Relaxed structures: MoPI

In MoPI, every Mo atom was replaced by V, Cr, Ru or W. Each began in the structure of MoPI, and the atoms and the lattice relaxed within its symmetry.

WPI (P-6m2), unstable to distortion according to a learned potential, relaxed in rev-vdW-DF2 (VASP):
{"group": "P-6m2", "cell": {"a": 3.375, "c": 12.38}, "sites": [["I", "2h", "1/3", "2/3", 0.164], ["P", "2g", 0, 0, 0.3803], ["W", "1a", 0, 0, 0], ["W", "1d", "1/3", "2/3", 0.5]]}

CrPI (P-6m2), held on the lattice of MoPI, spin-polarized, relaxed in rev-vdW-DF2 (VASP):
{"group": "P-6m2", "cell": {"a": 3.692, "c": 12.392}, "sites": [["Cr", "1a", 0, 0, 0], ["Cr", "1d", "1/3", "2/3", 0.5], ["I", "2h", "1/3", "2/3", 0.1488], ["P", "2g", 0, 0, 0.4122]]}
